Crystal record: Gd2NBi (P4/nmm)

This crystal was derived from La2NBi (P4/nmm) by replacing La by Gd.

Structure relaxed by PBEsol in our DFT code. Also run on that structure: PBEsol+SOC (VASP). Relaxed separately: the machine-learned potential SevenNet-l3i5.

Computing times, on virtual CPUs of a shared AMD EPYC server
Method | k-points | One run
PBEsol (our DFT code) | 8×8×4 | 1.8 min on 1 CPU
PBEsol+SOC (VASP) | 8×8×4 | not given
r2SCAN (VASP) | 8×8×4 | not given
MS0 (VASP) | 8×8×4 | not given
HSE06 (our DFT code) | 8×8×4 | 2 min on 16 CPUs
SevenNet-l3i5 | n/a | under 1 s on 1 CPU
One run is the wall time to compute the 8-atom cell from scratch, at fixed geometry with those k-points, plus any analysis of its bands, orbitals and charges, which differs between methods.

PBEsol: Without U the 4f levels lie too near the Fermi level. PBEsol+SOC: Without U the 4f levels lie too near the Fermi level; the spins' axis needn't be the easy one; such a functional's orbital moments tend to be too small, by 30 to 50% in metallic Fe and Co and several times over in CoO; the orbital moments and any gap depend on which of an open shell's states the run finds, which needn't be the lowest. Bulk Gd2NBi was computed with parallel spins. At its relaxed geometry under PBEsol, the lower of two antiparallel starts ends within 15 meV per magnetic atom, so the true order is left open.

The crystal is tetragonal (P4/nmm). Its primitive cell in extended XYZ format, in Å:
8
Lattice="4.5559 0 0 0 4.5559 0 0 0 8.9773" pbc="T T T"
N 2.278 0 0.719
N 0 2.278 8.258
Gd 0 0 0
Gd 2.278 2.278 0
Gd 2.278 0 2.903
Gd 0 2.278 6.075
Bi 2.278 0 6.218
Bi 0 2.278 2.759

Method | Formation energy (eV/atom) | Spin moment per atom (μB) | Volume per atom (Å³) | Bulk modulus (GPa)
PBEsol | −1.353 | 3.50 | 23.29 | 72
PBEsol+SOC | n/a | 3.48 | n/a | n/a
SevenNet-l3i5 | −1.253 | n/a | 23.88 | n/a

It has no band gap in PBEsol, and the states at the Fermi level are mainly Gd d and Bi p. It has none in HSE06 either.

At 0 K, PBEsol finds no imaginary vibration at the zone centre, though SevenNet-l3i5 finds it unstable against strain.